Ta2V3Rh (R-3m)

This crystal was built from Hf2V3Rh (R-3m) by replacing Hf by Ta.

r2SCAN: meta-GGA DFT (our DFT code), gave the structure
HSE06: hybrid DFT (our DFT code), relaxed for itself
PBEsol: plane-wave DFT (our DFT code), relaxed for itself
SevenNet-0: machine-learned potential, relaxed for itself

Computing times, on virtual CPUs of a shared AMD EPYC server
Method | k-points | One run
r2SCAN (our DFT code) | 8×8×8 | 33 s on 1 CPU
r2SCAN (VASP) | 8×8×8 | not given
PBEsol (our DFT code) | 8×8×8 | 24 s on 1 CPU
r2SCAN+D3(BJ)-ATM (our DFT code) | 8×8×8 | 23 s on 1 CPU
OFR2 (VASP) | 8×8×8 | not given
HSE06 (our DFT code) | 7×7×7 | 30 s on 4 CPUs
SevenNet-0 | n/a | under 1 s on 1 CPU
PBEsol+DMFT (w2dynamics) | 10×10×10 | not given
One run is the wall time to compute the 6-atom cell from scratch, at fixed geometry with those k-points, plus any analysis of its bands, orbitals and charges, which differs between methods. DMFT's k-points and times are for primitive cells, which can have fewer atoms, and one run covers its bands and all the iterations of its loop.

HSE06 tends to make a metal's bands too wide and its moments too large, so a GGA is often nearer to measurement. The density of states is a broadened average over interpolated bands, and can be 20% or more from the value at the Fermi level itself.

The crystal is trigonal (R-3m). Its primitive cell in POSCAR format:
Ta2V3Rh
1.0
2.4885 1.4368 4.1882
-2.4885 1.4368 4.1882
0 -2.8735 4.1882
V Rh Ta
3 1 2
Direct
0 0 0.5
0.5 0 0
0 0.5 0
0 0 0
0.3734 0.3734 0.3734
0.6266 0.6266 0.6266

Property | r2SCAN | HSE06 | PBEsol | SevenNet-0
Formation energy (eV/atom) | −0.296 | −0.356 | −0.271 | −0.271
Volume per atom (Å³) | 14.97 | 14.82 | 14.70 | 15.34
Bulk modulus (GPa) | 230 | 242 | 233 | 217
Density of states at E_F (states/eV per atom) | 1.04 | 0.75 | 1.06 | n/a
Shear modulus (GPa) | 87 | 85 | 88 | 41
Debye temperature from elasticity (K) | 373 | 370 | 376 | 260
Highest phonon at Γ (cm⁻¹) | n/a | 385 | 391 | 267

It has no band gap in r2SCAN, and the states at the Fermi level are mainly V d and Ta d. It has none in HSE06 either. Dynamical mean-field theory (PBEsol+DMFT in w2dynamics; U = 4.5 eV and J = 0.67 eV on Rh d; U = 4.9 eV and J = 0.64 eV on V d) describes the paramagnet at 600 K. Such results depend on U and J. The paramagnet is a Fermi liquid. It has a mass enhancement of 1.2 and no large unscreened d moment.

At 0 K, PBEsol finds no imaginary vibration at the zone centre.